Crystal record: Hg2SnSiSb4 (I-4)

Hg2SnSiSb4 was modelled from Hg2SnSiAs4 (I-4) by replacing As by Sb.

Structure relaxed by r2SCAN in our DFT code. Relaxed separately: the machine-learned potential SevenNet-0.

Computing times, on virtual CPUs of a shared AMD EPYC server
Method | k-points | One run
r2SCAN (our DFT code) | 8×8×8 | 4.7 min on 1 CPU
LMBJ (VASP) | 8×8×8 | not given
HSE06 (our DFT code) | 8×8×8 | 71 s on 16 CPUs
SevenNet-0 | n/a | under 1 s on 1 CPU
One run is the wall time to compute the 8-atom cell from scratch, at fixed geometry with those k-points, plus any analysis of its bands, orbitals and charges, which differs between methods.

The crystal is tetragonal (I-4). Its primitive cell in POSCAR format:
Hg2SnSiSb4
1.0
-3.2194 -3.2194 6.2886
3.2194 3.2194 6.2886
-3.2194 3.2194 -6.2886
Si Sb Sn Hg
1 4 1 2
Direct
0.75 0.25 0.5
0.3939 0.8991 0.0293
0.1009 0.1301 0.4948
0.8699 0.3647 0.9707
0.6353 0.6061 0.5052
0.5 0.5 0
0 0 0
0.25 0.75 0.5

Si has 4 Sb at 2.61 Å; Sn has 4 Sb at 2.84 Å; Hg has 4 Sb at 2.80 to 2.83 Å.

At 0 K, r2SCAN finds no imaginary vibration at the zone centre. In r2SCAN it is unstable against its elements.

Property | r2SCAN | SevenNet-0
Formation energy (eV/atom) | 0.061 | 0.056
Volume per atom (Å³) | 32.59 | 34.13
Bulk modulus (GPa) | n/a | 39
Shear modulus (GPa) | n/a | 8
Debye temperature from elasticity (K) | n/a | 114
Highest TO phonon at Γ (cm⁻¹) | 314 | 274

It has no band gap in r2SCAN. It has none in HSE06 either. Local-orbital LDA in the program CP2K disagrees on the Debye temperature from elasticity, giving 193 K.